Crystal record: FeTi2As2O10 (P21/c)

The starting structure is that of NiTi2P2O10 (P21/c), with Ni replaced by Fe, and P replaced by As.

VASP relaxed the atoms and the lattice in PBE+U, with PBE PAW potentials (O, Ti_pv, Fe_pv, As), a 520 eV cutoff, Gaussian smearing of 0.05 eV, U = 5.3 eV on Fe d and 4×3×4 k-points along the computed cell's own vectors. r2SCAN was run once at that geometry, with no U, from the same starting spins. The spins are collinear and spin–orbit coupling is left out, so no moment has an orbital part. An atom's moment is the part within a sphere round it, so the atoms' moments needn't add up to the cell's. In a test, such moments on V to Ni lay typically 0.2 to 0.4 μB from measured ordered moments. In a test, a search of spin orders like the one below ended with antiparallel spins for three in four known antiferromagnets, and with parallel ones for seven in eight ferromagnets.

Computing times, on virtual CPUs of a shared server
Method | k-points | Work | Runs | Total CPU time
PBE+U (VASP) | 4×3×4 | 1 cell of 30 atoms, relaxed | 7 | 16 h
r2SCAN (VASP) | 4×3×4 | 1 cell of 30 atoms, fixed geometry | 1 | 2.2 h
A total includes any relaxation, mostly from another method's geometry, and further runs for band edges, spin states, other properties or references, whose cells and meshes can differ.

The PBE+U formation energy is against the pure elements, each relaxed by the same method but with no U on Fe. It includes the fitted corrections of Wang et al. (2021) that the Materials Project uses: −0.687 eV for each O and −2.256 eV for each Fe. In a test on known compounds, such values lay typically 0.05 eV per atom from measured enthalpies, and over 0.18 in one case of ten. It doesn't show whether the crystal is stable against other compounds.

The crystal is monoclinic, P21/c (No. 14), with a = 7.646 Å, b = 7.719 Å, c = 7.606 Å, β = 118.4°. These and the sites are of the conventional cell, and the computed one has 30 atoms.

Element | Site | Position | Spin moment in PBE+U (μB) | Spin moment in r2SCAN (μB)
O | 4e | 0.2723, 0.3277, 0.0041 | 0.01 | 0.02
O | 4e | 0.2687, 0.0071, 0.1941 | 0.02 | 0.03
O | 4e | 0.5519, 0.2362, 0.4007 | 0.02 | 0.03
O | 4e | 0.7450, 0.0047, 0.1868 | 0.00 | 0.00
O | 4e | 0.0438, 0.7486, 0.4101 | 0.00 | 0.00
Ti | 4e | 0.2388, 0.2745, 0.2088 | 0.02 | 0.01
Fe | 2d | 1/2, 0, 1/2 | 3.75 | 3.68
As | 4e | 0.2512, 0.8772, 0.0016 | 0.01 | 0.00

Property | Method and value
Net spin moment of the 30-atom cell | PBE+U gives 8.00 μB, r2SCAN gives 8.00 μB
Formation energy | PBE+U gives −2.407 eV/atom
Volume | PBE+U gives 13.16 Å³ per atom

In PBE+U the state given has parallel spins, and a gap at the computed k-points. Its spins started with sizes of 0.6 μB on Ti and 5 μB on Fe. The crystal was first relaxed from a start with parallel spins, and one other pattern of signs was then tried at that geometry. The first state is the one given. The other had antiparallel spins that cancel, and lay within 1 meV per atom of Fe of it, above or below. So small a difference leaves the true order open. The relaxation kept the symmetry of the atoms and their starting spins. Any distortions of under 0.02 Å were then averaged out.